Relaxed structures: Hf2S2SeTe

Superlattices of Hf2S2SeTe and Zr2S2SeTe were built with (100) interfaces. Each has n planes of Hf and then n of Zr, and n was varied. Indices refer to the conventional cell of the ordered crystal (Cm). Each stands free: its atoms and lattice relaxed, so the two kinds of layer share one in-plane lattice. The two pure crystals are given unstrained, in the same structure.

HfZrS2SeTe (Cm), 1 + 1 superlattice, relaxed in rev-vdW-DF2 (VASP):
{"group": "Cm", "cell": {"a": 25.974, "b": 3.696, "c": 6.438, "beta": 103.56}, "sites": [["Hf", "2a", 0.2482, 0.5, 0.7405], ["Hf", "2a", 0.2485, 0, 0.2442], ["S", "2a", 0.0577, 0.5, 0.8926], ["S", "2a", 0.1928, 0, 0.8589], ["S", "2a", 0.1928, 0.5, 0.3545], ["S", "2a", 0.3042, 0, 0.6292], ["Se", "2a", 0.3126, 0.5, 0.1343], ["Se", "2a", 0.4377, 0, 0.1154], ["Te", "2a", 0.0775, 0, 0.4132], ["Te", "2a", 0.4243, 0.5, 0.6023], ["Zr", "2a", 0.0012, 0.5, 0.5099], ["Zr", "2a", 0.0024, 0, 0.0052]]}

HfZrS2SeTe (Pm), 2 + 2 superlattice, relaxed in r2SCAN+D3(BJ) (VASP):
{"group": "Pm", "cell": {"a": 6.487, "b": 3.731, "c": 25.289, "beta": 91.01}, "sites": [["Hf", "1a", 0.0085, 0, 0.4991], ["Hf", "1a", 0.9923, 0, 0.2522], ["Hf", "1b", 0.4961, 0.5, 0.2517], ["Hf", "1b", 0.5021, 0.5, 0.4982], ["S", "1a", 0.3236, 0, 0.6954], ["S", "1a", 0.3339, 0, 0.4454], ["S", "1a", 0.662, 0, 0.3061], ["S", "1a", 0.666, 0, 0.8067], ["S", "1b", 0.1614, 0.5, 0.8067], ["S", "1b", 0.1674, 0.5, 0.3062], ["S", "1b", 0.8251, 0.5, 0.1975], ["S", "1b", 0.8354, 0.5, 0.9434], ["Se", "1a", 0.3211, 0, 0.1894], ["Se", "1a", 0.6783, 0, 0.5595], ["Se", "1b", 0.1796, 0.5, 0.0603], ["Se", "1b", 0.8201, 0.5, 0.6874], ["Te", "1a", 0.3361, 0, 0.9234], ["Te", "1a", 0.6796, 0, 0.0741], ["Te", "1b", 0.1774, 0.5, 0.5731], ["Te", "1b", 0.8348, 0.5, 0.4255], ["Zr", "1a", 0.0037, 0, 0.9974], ["Zr", "1a", 0.9949, 0, 0.7513], ["Zr", "1b", 0.4914, 0.5, 0.7514], ["Zr", "1b", 0.5095, 0.5, 0.9985]]}

HfZrS2SeTe (Pm), 2 + 2 superlattice, relaxed in rev-vdW-DF2 (VASP):
{"group": "Pm", "cell": {"a": 6.448, "b": 3.704, "c": 25.162, "beta": 90.82}, "sites": [["Hf", "1a", 0.008, 0, 0.4992], ["Hf", "1a", 0.9929, 0, 0.2521], ["Hf", "1b", 0.4964, 0.5, 0.2518], ["Hf", "1b", 0.5017, 0.5, 0.4981], ["S", "1a", 0.324, 0, 0.6941], ["S", "1a", 0.3341, 0, 0.4439], ["S", "1a", 0.6622, 0, 0.3075], ["S", "1a", 0.6652, 0, 0.808], ["S", "1b", 0.1618, 0.5, 0.8082], ["S", "1b", 0.167, 0.5, 0.3076], ["S", "1b", 0.8257, 0.5, 0.196], ["S", "1b", 0.8356, 0.5, 0.9418], ["Se", "1a", 0.3222, 0, 0.1876], ["Se", "1a", 0.6773, 0, 0.5614], ["Se", "1b", 0.1782, 0.5, 0.0619], ["Se", "1b", 0.8214, 0.5, 0.686], ["Te", "1a", 0.3366, 0, 0.922], ["Te", "1a", 0.6786, 0, 0.0754], ["Te", "1b", 0.1766, 0.5, 0.5749], ["Te", "1b", 0.835, 0.5, 0.424], ["Zr", "1a", 0.0033, 0, 0.9972], ["Zr", "1a", 0.9952, 0, 0.7516], ["Zr", "1b", 0.4918, 0.5, 0.7513], ["Zr", "1b", 0.5091, 0.5, 0.9983]]}

Zr2S2SeTe (Cm), relaxed in rev-vdW-DF2 (VASP):
{"group": "Cm", "cell": {"a": 25.859, "b": 3.718, "c": 6.474, "beta": 103.81}, "sites": [["S", "2a", 0.0575, 0.5, 0.893], ["S", "2a", 0.1917, 0.5, 0.3537], ["S", "2a", 0.1919, 0, 0.857], ["S", "2a", 0.3055, 0, 0.6303], ["Se", "2a", 0.3136, 0.5, 0.1364], ["Se", "2a", 0.4378, 0, 0.1149], ["Te", "2a", 0.0775, 0, 0.4139], ["Te", "2a", 0.4243, 0.5, 0.6013], ["Zr", "2a", 0.0012, 0.5, 0.5098], ["Zr", "2a", 0.0024, 0, 0.005], ["Zr", "2a", 0.2481, 0, 0.2437], ["Zr", "2a", 0.2486, 0.5, 0.741]]}
